Relaxed structures: WZrSeTe3

A uniaxial stress strained WZrSeTe3 along [1-100]. Positive strain is tensile. Indices refer to the conventional cell of the ordered crystal (P3m1). The atoms and the rest of the lattice relaxed, so that the only stress is the imposed one.

WZrSeTe3 (P3m1), -0.75% uniaxial strain along [1-100], relaxed in rev-vdW-DF2 (VASP):
{"group": "Cm", "cell": {"a": 6.284, "b": 3.669, "c": 13.765, "beta": 90.1}, "sites": [["Se", "2a", 0.1674, 0.5, 0.6175], ["Te", "2a", 0.1677, 0.5, 0.8823], ["Te", "2a", 0.3328, 0, 0.1254], ["Te", "2a", 0.3338, 0, 0.3839], ["W", "2a", 0.1675, 0.5, 0.2546], ["Zr", "2a", 0.3308, 0, 0.7362]]}

WZrSeTe3 (P3m1), -1.5% uniaxial strain along [1-100], relaxed in rev-vdW-DF2 (VASP):
{"group": "Cm", "cell": {"a": 6.237, "b": 3.678, "c": 13.808, "beta": 90.1}, "sites": [["Se", "2a", 0.168, 0.5, 0.6174], ["Te", "2a", 0.1697, 0.5, 0.8823], ["Te", "2a", 0.3324, 0, 0.1257], ["Te", "2a", 0.3333, 0, 0.3839], ["W", "2a", 0.168, 0.5, 0.2548], ["Zr", "2a", 0.3287, 0, 0.736]]}

WZrSeTe3 (P3m1), -2.25% uniaxial strain along [1-100], relaxed in rev-vdW-DF2 (VASP):
{"group": "Cm", "cell": {"a": 6.189, "b": 3.685, "c": 13.85, "beta": 90.08}, "sites": [["Se", "2a", 0.1693, 0.5, 0.6172], ["Te", "2a", 0.1723, 0.5, 0.8822], ["Te", "2a", 0.3312, 0, 0.126], ["Te", "2a", 0.332, 0, 0.3839], ["W", "2a", 0.1675, 0.5, 0.255], ["Zr", "2a", 0.3277, 0, 0.7357]]}

WZrSeTe3 (P3m1), -2.25% uniaxial strain along [1-100], other dimensions held, relaxed in rev-vdW-DF2 (VASP):
{"group": "Cm", "cell": {"a": 6.189, "b": 3.656, "c": 13.742, "beta": 90.0}, "sites": [["Se", "2a", 0.1683, 0.5, 0.384], ["Te", "2a", 0.1713, 0.5, 0.1164], ["Te", "2a", 0.3324, 0, 0.8754], ["Te", "2a", 0.3324, 0, 0.6149], ["W", "2a", 0.1676, 0.5, 0.7451], ["Zr", "2a", 0.328, 0, 0.2642]]}
